Computed properties of Ti2SiGe (Cmmm)

The starting structure is that of TiSi (Amm2), with 1/2 of the Si replaced by Ge in one ordered arrangement.

How was it computed?
GPAW relaxed the cell in PBEsol, with GPAW's PBE PAW data sets, plane waves to 550 eV, Gaussian smearing of 0.1 eV. A copy was also relaxed with the machine-learned potential PET-MAD-S 1.6 and PBE (VASP).

Computing times, on virtual CPUs of a shared server
Method | k-points | One run
PBEsol (GPAW) | 5×14×14 | 80 s on 2 CPUs
PBE (VASP) | 5×14×14 | not given
TPSS (VASP) | 5×14×14 | not given
PET-MAD-S 1.6 | n/a | under 1 s on 1 CPU
One run is the wall time to compute the 4-atom cell from scratch, at fixed geometry with those k-points, plus any analysis of its bands, orbitals and charges, which differs between methods.

The density of states is a broadened average over interpolated bands, and can be 20% or more from the value at the Fermi level itself. The k-mesh alone can make changes of about 3% in the density of states, so its trend here is hardly resolved.

What does the calculation predict?
Formation energy (eV/atom): PBEsol gives −0.575, PET-MAD-S 1.6 gives −0.511, PBE gives −0.493
Density of states within 0.4 eV of E_F (states/eV per atom): PBEsol gives 0.63, PBE gives 0.65

What is known of its stability?
At 0 K, PBEsol finds it unstable against strain.

Where are the atoms?
The crystal is orthorhombic (Cmmm). Its primitive cell in POSCAR format:
Ti2SiGe
1.0
7.5422 0 0
0 1.8214 2.162
0 -1.8214 2.162
Si Ti Ge
1 2 1
Direct
0 0.5508 0.5508
0.7585 0.0508 0.0508
0.2415 0.0508 0.0508
0.5 0.5508 0.5508